Relaxed structures: Ga3NAsSb

Films of Ga3NAsSb with (010) faces were cut to different thicknesses. Each has the bulk's composition, and bare surfaces. Indices refer to the conventional cell of the ordered crystal (Imm2). The in-plane lattice was held at the bulk's, and all atoms relaxed.

Ga3NAsSb (Imm2), relaxed in r2SCAN+SOC:
{"group": "Imm2", "cell": {"a": 3.752, "b": 3.906, "c": 16.457}, "sites": [["As", "2a", 0, 0, 0.9337], ["Ga", "2b", 0, 0.5, 0.0214], ["Ga", "2b", 0, 0.5, 0.343], ["Ga", "2b", 0, 0.5, 0.6312], ["N", "2a", 0, 0, 0.5782], ["Sb", "2a", 0, 0, 0.2425]]}

The (010) surface of Ga3NAsSb (Imm2), 3.9 Å film, relaxed in r2SCAN:
12
Lattice="3.748 0 0 0 16.4603 0 0 0 14.9551" pbc="T T F"
Sb 0 4.495 5.129
Ga 1.874 2.853 5.848
As 0 14.383 6.14
Ga 0 0.337 6.29
N 1.874 1.068 6.251
Ga 0 5.669 7.463
Ga 1.874 13.899 7.493
Ga 1.874 8.567 8.665
N 0 9.298 8.704
As 1.874 6.153 8.816
Ga 0 11.083 9.107
Sb 1.874 12.725 9.826

The (010) surface of Ga3NAsSb (Imm2), 3.9 Å film, relaxed in PBEsol:
12
Lattice="3.7255 0 0 0 16.4331 0 0 0 14.9551" pbc="T T F"
Sb 0 4.514 5.248
Ga 1.863 2.859 5.969
As 0 14.355 5.978
Ga 0 0.324 6.317
N 1.863 1.063 6.334
Ga 1.863 13.858 7.355
Ga 0 5.641 7.601
Ga 1.863 8.541 8.638
N 0 9.28 8.621
As 1.863 6.139 8.977
Ga 0 11.076 8.986
Sb 1.863 12.731 9.707

The (010) surface of Ga3NAsSb (Imm2), 5.9 Å film, relaxed in r2SCAN:
18
Lattice="3.748 0 0 0 16.4603 0 0 0 16.9102" pbc="T T F"
Sb 0 3.909 6.04
As 0 15.617 6.18
N 0 9.322 6.801
Ga 1.874 14.3 6.807
Ga 1.874 8.617 6.851
Ga 1.874 2.384 6.958
Ga 0 0.142 8.455
N 1.874 1.193 8.455
Ga 0 5.152 8.455
As 1.874 6.694 8.455
Ga 0 10.312 8.455
Sb 1.874 12.237 8.455
Ga 1.874 2.384 9.952
Ga 1.874 8.617 10.059
N 0 9.322 10.109
Ga 1.874 14.3 10.103
As 0 15.617 10.73
Sb 0 3.909 10.87

The (010) surface of Ga3NAsSb (Imm2), 5.9 Å film, relaxed in PBEsol:
18
Lattice="3.7255 0 0 0 16.4331 0 0 0 16.9102" pbc="T T F"
Sb 0 3.907 6.033
As 0 15.632 6.163
N 0 9.314 6.787
Ga 1.863 14.308 6.835
Ga 1.863 2.36 6.948
Ga 1.863 8.592 6.864
Ga 0 0.132 8.455
N 1.863 1.179 8.455
Ga 0 5.093 8.455
As 1.863 6.657 8.455
Ga 0 10.28 8.455
Sb 1.863 12.223 8.455
Ga 1.863 2.36 9.963
Ga 1.863 8.592 10.046
N 0 9.314 10.123
Ga 1.863 14.308 10.075
As 0 15.632 10.747
Sb 0 3.907 10.877

The (010) surface of Ga3NAsSb (Imm2), 7.8 Å film, relaxed in r2SCAN:
24
Lattice="3.748 0 0 0 16.4603 0 0 0 18.8653" pbc="T T F"
Sb 0 3.485 6.145
As 0 15.801 6.51
Ga 1.874 8.837 6.609
N 0 9.453 6.629
Ga 1.874 14.427 6.956
Ga 1.874 2.308 7.484
As 1.874 6.82 8.028
Ga 0 5.319 8.077
Ga 0 10.498 8.22
Sb 1.874 12.304 8.409
Ga 0 0.127 8.879
N 1.874 1.153 8.992
N 0 9.383 9.874
Ga 1.874 8.357 9.986
Sb 0 4.073 10.456
Ga 1.874 2.268 10.645
Ga 1.874 13.55 10.788
As 0 15.05 10.838
Ga 0 10.538 11.381
Ga 0 6.197 11.909
N 1.874 1.223 12.236
Ga 0 0.606 12.257
As 1.874 7.571 12.355
Sb 1.874 11.715 12.72

The (010) surface of Ga3NAsSb (Imm2), 7.8 Å film, relaxed in PBEsol:
24
Lattice="3.7255 0 0 0 16.4331 0 0 0 18.8653" pbc="T T F"
Sb 0 3.406 6.127
Ga 1.863 8.832 6.569
N 0 9.459 6.569
As 0 15.869 6.565
Ga 1.863 14.465 7
Ga 1.863 2.229 7.508
Ga 0 5.269 8.022
As 1.863 6.784 7.955
Ga 0 10.484 8.171
Sb 1.863 12.317 8.43
Ga 0 0.127 8.971
N 1.863 1.14 9.066
N 0 9.356 9.799
Ga 1.863 8.344 9.894
Sb 0 4.101 10.435
Ga 1.863 2.268 10.694
Ga 1.863 13.486 10.843
As 0 15 10.91
Ga 0 10.446 11.358
Ga 0 6.249 11.866
Ga 0 0.615 12.297
N 1.863 1.243 12.297
As 1.863 7.653 12.3
Sb 1.863 11.623 12.738

The (010) surface of Ga3NAsSb (Imm2), 7.8 Å film, relaxed in r2SCAN+SOC:
24
Lattice="3.7525 0 0 0 16.4575 0 0 0 18.8653" pbc="T T F"
Sb 0 3.49 6.147
As 0 15.797 6.506
Ga 1.876 8.83 6.614
N 0 9.445 6.634
Ga 1.876 14.425 6.951
Ga 1.876 2.312 7.48
As 1.876 6.818 8.038
Ga 0 5.319 8.085
Ga 0 10.494 8.222
Sb 1.876 12.299 8.403
Ga 0 0.131 8.872
N 1.876 1.155 8.987
N 0 9.384 9.879
Ga 1.876 8.36 9.993
Sb 0 4.07 10.463
Ga 1.876 2.265 10.643
Ga 1.876 13.547 10.781
As 0 15.046 10.828
Ga 0 10.541 11.385
Ga 0 6.196 11.914
N 1.876 1.217 12.231
Ga 0 0.601 12.251
As 1.876 7.569 12.359
Sb 1.876 11.719 12.718
